Relaxed structures: Ag2SiSeTe2

In Ag2SiSeTe2, a fraction x of the Se atoms was replaced by S. Every composition used one cell of 12 atoms with 2 of these sites, and the atoms and the lattice relaxed.

Ag4Si2SeSTe4 (Cm), relaxed in PBEsol (VASP):
{"group": "Cm", "cell": {"a": 7.318, "b": 12.918, "c": 6.766, "beta": 90.96}, "sites": [["Ag", "4b", 0.1672, 0.1511, 0.4988], ["Ag", "4b", 0.3288, 0.362, 0.0076], ["S", "2a", 0.1347, 0.5, 0.1597], ["Se", "2a", 0.3587, 0, 0.6526], ["Si", "2a", 0.1467, 0.5, 0.5005], ["Si", "2a", 0.359, 0, 0.017], ["Te", "4b", 0.1937, 0.1616, 0.1002], ["Te", "4b", 0.3107, 0.3413, 0.6072]]}

Ag4Si2SeSTe4 (Cm), relaxed in r2SCAN (VASP):
{"group": "Cm", "cell": {"a": 7.443, "b": 13.13, "c": 6.78, "beta": 91.18}, "sites": [["Ag", "4b", 0.1573, 0.1497, 0.4996], ["Ag", "4b", 0.3394, 0.3644, 0.0087], ["S", "2a", 0.1313, 0.5, 0.1618], ["Se", "2a", 0.3612, 0, 0.6536], ["Si", "2a", 0.1427, 0.5, 0.5014], ["Si", "2a", 0.3617, 0, 0.0176], ["Te", "4b", 0.2033, 0.1597, 0.0986], ["Te", "4b", 0.3015, 0.343, 0.6046]]}

Ag2SiSTe2 (Cmc21), relaxed in PBEsol (VASP):
{"group": "Cmc2_1", "cell": {"a": 12.875, "b": 7.248, "c": 6.658}, "sites": [["Ag", "8b", 0.1385, 0.1729, 0.0058], ["S", "4a", 0, 0.3689, 0.1586], ["Si", "4a", 0, 0.3588, 0.5068], ["Te", "8b", 0.1609, 0.1928, 0.6008]]}
